Relaxed structures: Ag2HgSnS2Se2

In Ag2HgSnS2Se2, one Sn atom in 4 was replaced by Si, Ta or Bi. All runs used one cell of 32 atoms, in which the atoms and the lattice relaxed.

Ag2HgSnS2Se2 (Fmm2), relaxed in r2SCAN+rVV10:
{"group": "Fmm2", "cell": {"a": 8.166, "b": 8.425, "c": 12.055}, "sites": [["Ag", "8b", 0.25, 0.25, 0.499], ["Hg", "4a", 0, 0, 0.7658], ["S", "8d", 0.2373, 0, 0.3871], ["Se", "8c", 0, 0.2417, 0.1383], ["Sn", "4a", 0, 0, 0.2648]]}

Ag2HgSnS2Se2 (Fmm2), relaxed in HISS:
{"group": "Fmm2", "cell": {"a": 8.168, "b": 8.373, "c": 12.255}, "sites": [["Ag", "8b", 0.25, 0.25, 0.0009], ["Hg", "4a", 0, 0, 0.7653], ["S", "8d", 0.2363, 0, 0.3822], ["Se", "8c", 0, 0.2407, 0.1415], ["Sn", "4a", 0, 0, 0.2648]]}

Ag2HgSnS2Se2 (Fmm2), relaxed in HSE06:
{"group": "Fmm2", "cell": {"a": 8.229, "b": 8.437, "c": 12.252}, "sites": [["Ag", "8b", 0.25, 0.25, 0.0006], ["Hg", "4a", 0, 0, 0.7646], ["S", "8d", 0.2369, 0, 0.3838], ["Se", "8c", 0, 0.2406, 0.1404], ["Sn", "4a", 0, 0, 0.2654]]}

Si substituting for Sn in Ag2HgSnS2Se2 (Fmm2), 1 in 4, relaxed in r2SCAN:
{"group": "Imm2", "cell": {"a": 8.389, "b": 16.331, "c": 12.057}, "sites": [["Ag", "8e", 0.2418, 0.1207, 0.9925], ["Ag", "8e", 0.2499, 0.1213, 0.5069], ["Hg", "2a", 0, 0, 0.2682], ["Hg", "2b", 0, 0.5, 0.2659], ["Hg", "4d", 0, 0.2516, 0.759], ["S", "4d", 0, 0.1077, 0.87], ["S", "4d", 0, 0.1306, 0.3903], ["S", "4d", 0, 0.3672, 0.3864], ["S", "4d", 0, 0.3807, 0.8901], ["Se", "4c", 0.2206, 0, 0.6528], ["Se", "4c", 0.2415, 0.5, 0.6399], ["Se", "8e", 0.2383, 0.2466, 0.1353], ["Si", "2a", 0, 0, 0.7672], ["Sn", "2b", 0, 0.5, 0.7679], ["Sn", "4d", 0, 0.2478, 0.2661]]}

Si substituting for Sn in Ag2HgSnS2Se2 (Fmm2), 1 in 4, relaxed in PBEsol:
{"group": "Imm2", "cell": {"a": 8.347, "b": 16.217, "c": 11.816}, "sites": [["Ag", "8e", 0.2429, 0.3793, 0.0089], ["Ag", "8e", 0.2492, 0.3774, 0.4932], ["Hg", "2a", 0, 0, 0.7337], ["Hg", "2b", 0, 0.5, 0.731], ["Hg", "4d", 0, 0.2482, 0.2377], ["S", "4d", 0, 0.1201, 0.1055], ["S", "4d", 0, 0.1318, 0.6117], ["S", "4d", 0, 0.3707, 0.6067], ["S", "4d", 0, 0.3912, 0.1275], ["Se", "4c", 0.223, 0.5, 0.3502], ["Se", "4c", 0.2439, 0, 0.363], ["Se", "8e", 0.2418, 0.2542, 0.8673], ["Si", "2b", 0, 0.5, 0.2339], ["Sn", "2a", 0, 0, 0.232], ["Sn", "4d", 0, 0.2526, 0.735]]}

Si substituting for Sn in Ag2HgSnS2Se2 (Fmm2), 1 in 4, relaxed in r2SCAN+rVV10:
{"group": "Imm2", "cell": {"a": 8.351, "b": 16.197, "c": 11.99}, "sites": [["Ag", "8e", 0.2412, 0.1211, 0.9923], ["Ag", "8e", 0.2498, 0.3792, 0.0064], ["Hg", "2a", 0, 0, 0.2684], ["Hg", "2b", 0, 0.5, 0.2671], ["Hg", "4d", 0, 0.2511, 0.7597], ["S", "4d", 0, 0.1081, 0.8704], ["S", "4d", 0, 0.1303, 0.3911], ["S", "4d", 0, 0.3673, 0.3875], ["S", "4d", 0, 0.3803, 0.8905], ["Se", "4c", 0.2216, 0, 0.6529], ["Se", "4c", 0.2422, 0.5, 0.6393], ["Se", "8e", 0.2389, 0.2468, 0.1348], ["Si", "2a", 0, 0, 0.7667], ["Sn", "2b", 0, 0.5, 0.7673], ["Sn", "4d", 0, 0.2478, 0.2657]]}

Si substituting for Sn in Ag2HgSnS2Se2 (Fmm2), 1 in 4, relaxed in HISS:
{"group": "Imm2", "cell": {"a": 8.303, "b": 16.202, "c": 12.189}, "sites": [["Ag", "8e", 0.2429, 0.3786, 0.005], ["Ag", "8e", 0.2499, 0.1215, 0.9929], ["Hg", "2a", 0, 0, 0.7347], ["Hg", "2b", 0, 0.5, 0.7323], ["Hg", "4d", 0, 0.2506, 0.2399], ["S", "4d", 0, 0.1194, 0.1151], ["S", "4d", 0, 0.1327, 0.6177], ["S", "4d", 0, 0.3691, 0.6143], ["S", "4d", 0, 0.3926, 0.1317], ["Se", "4c", 0.221, 0.5, 0.3457], ["Se", "4c", 0.2411, 0, 0.3576], ["Se", "8e", 0.2385, 0.2528, 0.8613], ["Si", "2b", 0, 0.5, 0.2334], ["Sn", "2a", 0, 0, 0.2329], ["Sn", "4d", 0, 0.2518, 0.7343]]}

Si substituting for Sn in Ag2HgSnS2Se2 (Fmm2), 1 in 4, relaxed in HSE06:
{"group": "Imm2", "cell": {"a": 8.364, "b": 16.331, "c": 12.182}, "sites": [["Ag", "8e", 0.2428, 0.1209, 0.9942], ["Ag", "8e", 0.2498, 0.1218, 0.5074], ["Hg", "2a", 0, 0, 0.2676], ["Hg", "2b", 0, 0.5, 0.2652], ["Hg", "4d", 0, 0.2504, 0.7594], ["S", "4d", 0, 0.1075, 0.869], ["S", "4d", 0, 0.1307, 0.3874], ["S", "4d", 0, 0.3673, 0.3836], ["S", "4d", 0, 0.3806, 0.887], ["Se", "4c", 0.2207, 0, 0.6535], ["Se", "4c", 0.2413, 0.5, 0.6414], ["Se", "8e", 0.2384, 0.2468, 0.1373], ["Si", "2a", 0, 0, 0.7669], ["Sn", "2b", 0, 0.5, 0.7677], ["Sn", "4d", 0, 0.248, 0.266]]}

Ta substituting for Sn in Ag2HgSnS2Se2 (Fmm2), 1 in 4, relaxed in r2SCAN:
{"group": "Imm2", "cell": {"a": 8.539, "b": 16.546, "c": 11.94}, "sites": [["Ag", "8e", 0.2466, 0.3753, 0.0037], ["Ag", "8e", 0.2495, 0.3757, 0.4986], ["Hg", "2a", 0, 0, 0.7398], ["Hg", "2b", 0, 0.5, 0.7373], ["Hg", "4d", 0, 0.2399, 0.2439], ["S", "4d", 0, 0.1167, 0.1085], ["S", "4d", 0, 0.1328, 0.6114], ["S", "4d", 0, 0.3707, 0.6102], ["S", "4d", 0, 0.3836, 0.1219], ["Se", "4c", 0.2229, 0.5, 0.3529], ["Se", "4c", 0.242, 0, 0.3625], ["Se", "8e", 0.2376, 0.2503, 0.8621], ["Sn", "2a", 0, 0, 0.2353], ["Sn", "4d", 0, 0.2516, 0.731], ["Ta", "2b", 0, 0.5, 0.2275]]}

Ta substituting for Sn in Ag2HgSnS2Se2 (Fmm2), 1 in 4, relaxed in PBEsol:
{"group": "Imm2", "cell": {"a": 8.462, "b": 16.391, "c": 11.733}, "sites": [["Ag", "8e", 0.2472, 0.3757, 0.0052], ["Ag", "8e", 0.249, 0.3758, 0.4986], ["Hg", "2a", 0, 0, 0.7379], ["Hg", "2b", 0, 0.5, 0.7355], ["Hg", "4d", 0, 0.2406, 0.2397], ["S", "4d", 0, 0.1176, 0.1045], ["S", "4d", 0, 0.1315, 0.6105], ["S", "4d", 0, 0.3719, 0.6075], ["S", "4d", 0, 0.382, 0.1196], ["Se", "4c", 0.2243, 0.5, 0.3544], ["Se", "4c", 0.2455, 0, 0.3657], ["Se", "8e", 0.2418, 0.2508, 0.8654], ["Sn", "2a", 0, 0, 0.2361], ["Sn", "4d", 0, 0.2521, 0.733], ["Ta", "2b", 0, 0.5, 0.2267]]}

Ta substituting for Sn in Ag2HgSnS2Se2 (Fmm2), 1 in 4, relaxed in r2SCAN+rVV10:
{"group": "Imm2", "cell": {"a": 8.516, "b": 16.388, "c": 11.853}, "sites": [["Ag", "8e", 0.2465, 0.375, 0.0044], ["Ag", "8e", 0.2496, 0.3764, 0.4995], ["Hg", "2a", 0, 0, 0.7407], ["Hg", "2b", 0, 0.5, 0.7375], ["Hg", "4d", 0, 0.2406, 0.2432], ["S", "4d", 0, 0.117, 0.1076], ["S", "4d", 0, 0.132, 0.6106], ["S", "4d", 0, 0.371, 0.6092], ["S", "4d", 0, 0.3824, 0.1206], ["Se", "4c", 0.2231, 0.5, 0.3527], ["Se", "4c", 0.2426, 0, 0.363], ["Se", "8e", 0.2383, 0.25, 0.8623], ["Sn", "2a", 0, 0, 0.2359], ["Sn", "4d", 0, 0.2515, 0.7314], ["Ta", "2b", 0, 0.5, 0.2266]]}

Ta substituting for Sn in Ag2HgSnS2Se2 (Fmm2), 1 in 4, relaxed in HSE06:
{"group": "Imm2", "cell": {"a": 8.491, "b": 16.626, "c": 12.071}, "sites": [["Ag", "8e", 0.248, 0.3752, 0.0015], ["Ag", "8e", 0.2499, 0.125, 0.9973], ["Hg", "2a", 0, 0, 0.7374], ["Hg", "2b", 0, 0.5, 0.7354], ["Hg", "4d", 0, 0.2418, 0.242], ["S", "4d", 0, 0.1167, 0.1132], ["S", "4d", 0, 0.1335, 0.6144], ["S", "4d", 0, 0.3705, 0.6135], ["S", "4d", 0, 0.3846, 0.1245], ["Se", "4c", 0.2248, 0.5, 0.3527], ["Se", "4c", 0.2419, 0, 0.3614], ["Se", "8e", 0.2378, 0.2505, 0.8608], ["Sn", "2a", 0, 0, 0.2358], ["Sn", "4d", 0, 0.2518, 0.7313], ["Ta", "2b", 0, 0.5, 0.2296]]}

Bi substituting for Sn in Ag2HgSnS2Se2 (Fmm2), 1 in 4, relaxed in r2SCAN:
{"group": "Imm2", "cell": {"a": 8.491, "b": 16.551, "c": 12.17}, "sites": [["Ag", "8e", 0.2463, 0.1283, 0.4966], ["Ag", "8e", 0.2497, 0.3755, 0.5043], ["Bi", "2b", 0, 0.5, 0.2323], ["Hg", "2a", 0, 0, 0.7359], ["Hg", "2b", 0, 0.5, 0.7377], ["Hg", "4d", 0, 0.2506, 0.2306], ["S", "4d", 0, 0.1177, 0.1165], ["S", "4d", 0, 0.1309, 0.6138], ["S", "4d", 0, 0.3677, 0.617], ["S", "4d", 0, 0.3732, 0.1014], ["Se", "4c", 0.2406, 0, 0.3631], ["Se", "4c", 0.2463, 0, 0.87], ["Se", "8e", 0.2432, 0.2468, 0.8598], ["Sn", "2a", 0, 0, 0.237], ["Sn", "4d", 0, 0.2484, 0.7359]]}

Bi substituting for Sn in Ag2HgSnS2Se2 (Fmm2), 1 in 4, relaxed in PBEsol:
{"group": "Imm2", "cell": {"a": 8.427, "b": 16.464, "c": 11.929}, "sites": [["Ag", "8e", 0.2452, 0.1276, 0.4972], ["Ag", "8e", 0.2497, 0.3752, 0.5044], ["Bi", "2b", 0, 0.5, 0.2293], ["Hg", "2a", 0, 0, 0.7372], ["Hg", "2b", 0, 0.5, 0.7364], ["Hg", "4d", 0, 0.2509, 0.2303], ["S", "4d", 0, 0.1191, 0.1138], ["S", "4d", 0, 0.1293, 0.6116], ["S", "4d", 0, 0.369, 0.6141], ["S", "4d", 0, 0.3707, 0.0972], ["Se", "4c", 0.2431, 0, 0.3661], ["Se", "4c", 0.247, 0, 0.8725], ["Se", "8e", 0.2459, 0.247, 0.8631], ["Sn", "2a", 0, 0, 0.2368], ["Sn", "4d", 0, 0.2485, 0.7361]]}

Bi substituting for Sn in Ag2HgSnS2Se2 (Fmm2), 1 in 4, relaxed in r2SCAN+rVV10:
{"group": "Imm2", "cell": {"a": 8.451, "b": 16.422, "c": 12.099}, "sites": [["Ag", "8e", 0.2451, 0.1284, 0.4966], ["Ag", "8e", 0.2494, 0.3755, 0.505], ["Bi", "2b", 0, 0.5, 0.2321], ["Hg", "2a", 0, 0, 0.7356], ["Hg", "2b", 0, 0.5, 0.7375], ["Hg", "4d", 0, 0.2511, 0.2297], ["S", "4d", 0, 0.118, 0.1159], ["S", "4d", 0, 0.1306, 0.6136], ["S", "4d", 0, 0.368, 0.6168], ["S", "4d", 0, 0.3733, 0.0997], ["Se", "4c", 0.2411, 0, 0.3637], ["Se", "4c", 0.2461, 0, 0.8703], ["Se", "8e", 0.2444, 0.2465, 0.8602], ["Sn", "2a", 0, 0, 0.2374], ["Sn", "4d", 0, 0.2484, 0.7367]]}

Bi substituting for Sn in Ag2HgSnS2Se2 (Fmm2), 1 in 4, relaxed in HSE06:
{"group": "Imm2", "cell": {"a": 8.476, "b": 16.541, "c": 12.283}, "sites": [["Ag", "8e", 0.2496, 0.1243, 0.0028], ["Ag", "8e", 0.2499, 0.1277, 0.4958], ["Bi", "2b", 0, 0.5, 0.2378], ["Hg", "2a", 0, 0, 0.7294], ["Hg", "2b", 0, 0.5, 0.7371], ["Hg", "4d", 0, 0.2496, 0.233], ["S", "4d", 0, 0.1178, 0.1193], ["S", "4d", 0, 0.1318, 0.6138], ["S", "4d", 0, 0.3678, 0.6182], ["S", "4d", 0, 0.3753, 0.1087], ["Se", "4c", 0.2402, 0, 0.8674], ["Se", "4c", 0.2409, 0, 0.3612], ["Se", "8e", 0.2414, 0.2472, 0.8584], ["Sn", "2a", 0, 0, 0.2373], ["Sn", "4d", 0, 0.2486, 0.7349]]}
